Relaxed structures: Mo6CoAg

Biaxial strain was applied to Mo6CoAg in the (001) plane. Positive strain is tensile. The atoms and the rest of the lattice relaxed, so that the only stress is the imposed one.

Mo6CoAg (Pm-3), -0.8% biaxial strain in the (001) plane, spin-polarized, relaxed in PBEsol:
{"group": "Pmmm", "cell": {"a": 4.873, "b": 4.873, "c": 4.938}, "sites": [["Ag", "1h", 0.5, 0.5, 0.5], ["Co", "1a", 0, 0, 0], ["Mo", "2k", 0.2434, 0.5, 0], ["Mo", "2n", 0, 0.2422, 0.5], ["Mo", "2s", 0.5, 0, 0.2419]]}

Mo6CoAg (Pm-3), +0.8% biaxial strain in the (001) plane, spin-polarized, relaxed in PBEsol:
{"group": "Pmmm", "cell": {"a": 4.888, "b": 4.951, "c": 4.951}, "sites": [["Ag", "1h", 0.5, 0.5, 0.5], ["Co", "1a", 0, 0, 0], ["Mo", "2k", 0.2423, 0.5, 0], ["Mo", "2n", 0, 0.2407, 0.5], ["Mo", "2s", 0.5, 0, 0.242]]}

Mo6CoAg (Pm-3), +1.6% biaxial strain in the (001) plane, spin-polarized, relaxed in PBEsol:
{"group": "Pmmm", "cell": {"a": 4.866, "b": 4.991, "c": 4.991}, "sites": [["Ag", "1h", 0.5, 0.5, 0.5], ["Co", "1a", 0, 0, 0], ["Mo", "2k", 0.2425, 0.5, 0], ["Mo", "2n", 0, 0.2392, 0.5], ["Mo", "2s", 0.5, 0, 0.242]]}

Mo6CoAg (Pm-3), +1.6% biaxial strain in the (001) plane, other dimensions held, spin-polarized, relaxed in PBEsol:
{"group": "Pmmm", "cell": {"a": 4.912, "b": 4.991, "c": 4.991}, "sites": [["Ag", "1h", 0.5, 0.5, 0.5], ["Co", "1a", 0, 0, 0], ["Mo", "2k", 0.2416, 0.5, 0], ["Mo", "2n", 0, 0.2395, 0.5], ["Mo", "2s", 0.5, 0, 0.2413]]}
